HfZrPtTeS5 (Cm)

HfZrPtTeS5 was modelled from HfZrPtSe6 (Cm; itself made from PtSe2 by substitution) by replacing Se by S, then replacing 16.7% of the S by Te in an ordered pattern.

r2SCAN+rVV10: meta-GGA DFT (our DFT code), gave the structure
rVV10: plane-wave DFT (our DFT code), relaxed for itself
vdW-DF-cx: plane-wave DFT (VASP), at the r2SCAN+rVV10 geometry

Computing times, on virtual CPUs of a shared AMD EPYC server
Method | k-points | One run
r2SCAN+rVV10 (our DFT code) | 9×9×4 | 1.7 min on 2 CPUs
r2SCAN+rVV10 (VASP) | 9×9×4 | not given
rVV10 (our DFT code) | 9×9×4 | 2.2 min on 1 CPU
vdW-DF-cx (VASP) | 9×9×4 | not given
OFR2 (VASP) | 9×9×4 | not given
HSE06 (our DFT code) | 9×9×4 | 2 min on 8 CPUs
One run is the wall time to compute the 9-atom cell from scratch, at fixed geometry with those k-points, plus any analysis of its bands, orbitals and charges, which differs between methods.

The formation energy's elemental references include the S8 molecule. The density of states is a broadened average over interpolated bands, and can be 20% or more from the value at the Fermi level itself.

The crystal is monoclinic (Cm). Its primitive cell in extended XYZ format, in Å:
9
Lattice="6.8188 -1.8174 -0.3761 6.8188 1.8174 -0.3761 -2.4736 0 8.5927" pbc="T T T"
Te 2.422 0 0.959
S 8.829 0 6.775
S 5.23 0 6.64
S 0.496 0 4.42
S 10.42 0 3.573
S 6.176 0 0.892
Zr 2.937 0 5.704
Hf 8.131 0 2.593
Pt 11.18 0 7.647

Its r2SCAN+rVV10 energy of mixing from HfZrPtS6 and HfZrPtTe6 in the Cm structure is +17 meV/atom.

Method | Formation energy (eV/atom) | Volume per atom (Å³) | Density of states within 0.4 eV of E_F (states/eV per atom)
r2SCAN+rVV10 | −1.251 | 23.29 | 0.30
rVV10 | −1.121 | 23.63 | 0.36
vdW-DF-cx | n/a | n/a | 0.35

It has no band gap in r2SCAN+rVV10, and the states at the Fermi level are mainly S p and Pt d.